Trigonal Ba10As5ClBr4 from first principles

Ba10As5ClBr4 was modelled from Ba10N5ClBr4 (R-3m) by replacing N by As.

Method
PBEsol: plane-wave DFT (Quantum ESPRESSO), gave the structure
PET-OMat-S: machine-learned potential, relaxed for itself
r2SCAN+rVV10: meta-GGA DFT (VASP), at the PBEsol geometry
RPBE: plane-wave DFT (VASP), at the PBEsol geometry

Computing times, on virtual CPUs of a shared server
Method | k-points | One run
PBEsol (Quantum ESPRESSO) | 5×5×5 | 6.1 min on 16 CPUs
RPBE (VASP) | 5×5×5 | not given
r2SCAN+rVV10 (VASP) | 5×5×5 | not given
PET-OMat-S | n/a | under 1 s on 1 CPU
One run is the wall time to compute the 20-atom cell from scratch, at fixed geometry with those k-points, plus any analysis of its bands, orbitals and charges, which differs between methods.

The formation energy's elemental references include the Br2 molecule.

Properties
Property | Method and value
Band gap (eV) | PBEsol gives 1.02, r2SCAN+rVV10 gives 1.27, RPBE gives 1.19
Formation energy (eV/atom) | PBEsol gives −1.682, PET-OMat-S gives −1.681
Volume per atom (Å³) | PBEsol gives 36.89, PET-OMat-S gives 39.52
Bulk modulus (GPa) | PET-OMat-S gives 23
Harmonic-mean electron mass (m_e) | RPBE gives 0.442

In PBEsol the gap is direct; the valence edge is mainly As p and Ba d; the conduction edge is mainly Ba d.

Stability
At 0 K, PET-OMat-S finds no imaginary vibration in a supercell of 80 atoms.

Structure
{"space_group": "R-3m (No. 166, hexagonal axes)", "abc_angstrom": [4.711, 4.711, 115.159], "angles": [90, 90, 120], "sites": [["As", "6c", 0, 0, 0.3013], ["As", "3b", 0, 0, 0.5], ["As", "6c", 0, 0, 0.0994], ["Cl", "3a", 0, 0, 0], ["Br", "6c", 0, 0, 0.399], ["Br", "6c", 0, 0, 0.2003], ["Ba", "6c", 0, 0, 0.3505], ["Ba", "6c", 0, 0, 0.1518], ["Ba", "6c", 0, 0, 0.2488], ["Ba", "6c", 0, 0, 0.0469], ["Ba", "6c", 0, 0, 0.4476]]}